Relaxed structures: CuCNS

In CuCNS, a fraction x of the S atoms was replaced by Se. Every composition used one cell of 16 atoms with 4 of these sites, and the atoms and the lattice relaxed.

CuCNS (Cmc21), relaxed in HSE06 (VASP):
{"group": "Cmc2_1", "cell": {"a": 3.882, "b": 6.733, "c": 10.943}, "sites": [["C", "4a", 0, 0.1663, 0.7805], ["Cu", "4a", 0, 0.1677, 0.4984], ["N", "4a", 0, 0.1667, 0.6744], ["S", "4a", 0, 0.1657, 0.9318]]}

CuCNS (started in Cmc21), relaxed in PBEsol (Quantum ESPRESSO):
{"group": "P6_3mc", "cell": {"a": 3.751, "c": 10.864}, "sites": [["C", "2b", "1/3", "2/3", 0.72], ["Cu", "2b", "1/3", "2/3", 0.9996], ["N", "2b", "1/3", "2/3", 0.8282], ["S", "2b", "1/3", "2/3", 0.5671]]}

CuCNS (Cmc21), relaxed in r2SCAN (VASP):
{"group": "Cmc2_1", "cell": {"a": 3.785, "b": 6.559, "c": 10.92}, "sites": [["C", "4a", 0, 0.3332, 0.28], ["Cu", "4a", 0, 0.334, 0.0005], ["N", "4a", 0, 0.3335, 0.1729], ["S", "4a", 0, 0.3329, 0.4316]]}

Cu4C4N4SeS3 (Cm), relaxed in PBEsol (Quantum ESPRESSO):
{"group": "Cm", "cell": {"a": 22.829, "b": 3.807, "c": 6.597, "beta": 106.73}, "sites": [["C", "2a", 0.1368, 0, 0.4662], ["C", "2a", 0.139, 0.5, 0.9759], ["C", "2a", 0.3894, 0, 0.0618], ["C", "2a", 0.3921, 0.5, 0.5528], ["Cu", "2a", 0.2505, 0, 0.9378], ["Cu", "2a", 0.2535, 0.5, 0.3999], ["Cu", "2a", 0.498, 0.5, 0.3297], ["Cu", "2a", 0.4997, 0, 0.8354], ["N", "2a", 0.0832, 0, 0.411], ["N", "2a", 0.0852, 0.5, 0.9237], ["N", "2a", 0.3357, 0, 0.0143], ["N", "2a", 0.3383, 0.5, 0.4919], ["S", "2a", 0.2151, 0.5, 0.0465], ["S", "2a", 0.4655, 0, 0.1325], ["S", "2a", 0.4681, 0.5, 0.6354], ["Se", "2a", 0.2199, 0, 0.5554]]}

Cu4C4N4SeS3 (Cm), relaxed in r2SCAN (VASP):
{"group": "Cm", "cell": {"a": 22.957, "b": 3.841, "c": 6.663, "beta": 106.85}, "sites": [["C", "2a", 0.1369, 0, 0.4666], ["C", "2a", 0.1391, 0.5, 0.9767], ["C", "2a", 0.3894, 0, 0.0618], ["C", "2a", 0.3921, 0.5, 0.5521], ["Cu", "2a", 0.2505, 0, 0.9393], ["Cu", "2a", 0.2536, 0.5, 0.4009], ["Cu", "2a", 0.498, 0.5, 0.3278], ["Cu", "2a", 0.4998, 0, 0.8342], ["N", "2a", 0.0838, 0, 0.411], ["N", "2a", 0.0858, 0.5, 0.9247], ["N", "2a", 0.3362, 0, 0.0158], ["N", "2a", 0.3389, 0.5, 0.4925], ["S", "2a", 0.2145, 0.5, 0.0473], ["S", "2a", 0.4647, 0, 0.1303], ["S", "2a", 0.4675, 0.5, 0.6331], ["Se", "2a", 0.2195, 0, 0.556]]}

Cu2C2N2SeS (Cm), relaxed in PBEsol (Quantum ESPRESSO):
{"group": "Cm", "cell": {"a": 22.955, "b": 3.859, "c": 6.698, "beta": 106.69}, "sites": [["C", "2a", 0.1362, 0, 0.4603], ["C", "2a", 0.1411, 0.5, 0.9844], ["C", "2a", 0.3885, 0, 0.0571], ["C", "2a", 0.389, 0.5, 0.5534], ["Cu", "2a", 0.003, 0.5, 0.8573], ["Cu", "2a", 0.2502, 0, 0.9363], ["Cu", "2a", 0.2513, 0.5, 0.4007], ["Cu", "2a", 0.4982, 0.5, 0.3082], ["N", "2a", 0.0829, 0, 0.3978], ["N", "2a", 0.0877, 0.5, 0.9382], ["N", "2a", 0.3351, 0, 0.0083], ["N", "2a", 0.3357, 0.5, 0.4947], ["S", "2a", 0.2168, 0.5, 0.0498], ["S", "2a", 0.4643, 0, 0.1321], ["Se", "2a", 0.2188, 0, 0.5555], ["Se", "2a", 0.4716, 0.5, 0.6361]]}

Cu2C2N2SeS (Cm), relaxed in r2SCAN (VASP):
{"group": "Cm", "cell": {"a": 23.075, "b": 3.896, "c": 6.76, "beta": 106.75}, "sites": [["C", "2a", 0.1361, 0, 0.4599], ["C", "2a", 0.1413, 0.5, 0.9852], ["C", "2a", 0.3885, 0, 0.0564], ["C", "2a", 0.389, 0.5, 0.5528], ["Cu", "2a", 0.0031, 0.5, 0.8559], ["Cu", "2a", 0.2501, 0, 0.9383], ["Cu", "2a", 0.2512, 0.5, 0.4031], ["Cu", "2a", 0.498, 0.5, 0.3067], ["N", "2a", 0.0834, 0, 0.3966], ["N", "2a", 0.0884, 0.5, 0.9387], ["N", "2a", 0.3356, 0, 0.0087], ["N", "2a", 0.3362, 0.5, 0.4956], ["S", "2a", 0.2163, 0.5, 0.0514], ["S", "2a", 0.4636, 0, 0.13], ["Se", "2a", 0.2182, 0, 0.5564], ["Se", "2a", 0.4712, 0.5, 0.6345]]}

Cu4C4N4Se3S (Cm), relaxed in PBEsol (Quantum ESPRESSO):
{"group": "Cm", "cell": {"a": 23.162, "b": 3.92, "c": 6.798, "beta": 107.05}, "sites": [["C", "2a", 0.1352, 0, 0.4632], ["C", "2a", 0.1378, 0.5, 0.977], ["C", "2a", 0.3884, 0.5, 0.5586], ["C", "2a", 0.3907, 0, 0.0538], ["Cu", "2a", 0.0007, 0.5, 0.8533], ["Cu", "2a", 0.2517, 0.5, 0.4203], ["Cu", "2a", 0.2536, 0, 0.9189], ["Cu", "2a", 0.4979, 0.5, 0.3104], ["N", "2a", 0.0823, 0, 0.4034], ["N", "2a", 0.0849, 0.5, 0.9306], ["N", "2a", 0.3354, 0.5, 0.5073], ["N", "2a", 0.3375, 0, 0.9993], ["S", "2a", 0.4659, 0, 0.1336], ["Se", "2a", 0.2176, 0, 0.5516], ["Se", "2a", 0.2202, 0.5, 0.0538], ["Se", "2a", 0.4705, 0.5, 0.6352]]}

Cu4C4N4Se3S (Cm), relaxed in r2SCAN (VASP):
{"group": "Cm", "cell": {"a": 23.283, "b": 3.958, "c": 6.859, "beta": 107.13}, "sites": [["C", "2a", 0.1351, 0, 0.4624], ["C", "2a", 0.138, 0.5, 0.9777], ["C", "2a", 0.3884, 0.5, 0.5593], ["C", "2a", 0.3906, 0, 0.053], ["Cu", "2a", 0.0008, 0.5, 0.8538], ["Cu", "2a", 0.2516, 0.5, 0.421], ["Cu", "2a", 0.2535, 0, 0.9188], ["Cu", "2a", 0.4977, 0.5, 0.3095], ["N", "2a", 0.0827, 0, 0.4029], ["N", "2a", 0.0856, 0.5, 0.9317], ["N", "2a", 0.3359, 0.5, 0.5089], ["N", "2a", 0.3381, 0, 0.9988], ["S", "2a", 0.4652, 0, 0.1326], ["Se", "2a", 0.217, 0, 0.5509], ["Se", "2a", 0.2199, 0.5, 0.0538], ["Se", "2a", 0.47, 0.5, 0.6349]]}

CuCNSe (Cmc21), relaxed in HSE06 (VASP):
{"group": "Cmc2_1", "cell": {"a": 4.104, "b": 7.113, "c": 11.216}, "sites": [["C", "4a", 0, 0.3331, 0.2754], ["Cu", "4a", 0, 0.3346, 0], ["N", "4a", 0, 0.3339, 0.1721], ["Se", "4a", 0, 0.3321, 0.4377]]}

CuCNSe (Cmc21), relaxed in PBEsol (Quantum ESPRESSO):
{"group": "Cmc2_1", "cell": {"a": 3.979, "b": 6.89, "c": 11.145}, "sites": [["C", "4a", 0, 0.3333, 0.2252], ["Cu", "4a", 0, 0.3334, 0.4976], ["N", "4a", 0, 0.3333, 0.3306], ["Se", "4a", 0, 0.3332, 0.0615]]}

CuCNSe (Cmc21), relaxed in r2SCAN (VASP):
{"group": "Cmc2_1", "cell": {"a": 4.016, "b": 6.953, "c": 11.202}, "sites": [["C", "4a", 0, 0.333, 0.2252], ["Cu", "4a", 0, 0.3345, 0.4977], ["N", "4a", 0, 0.3336, 0.3295], ["Se", "4a", 0, 0.3322, 0.0625]]}
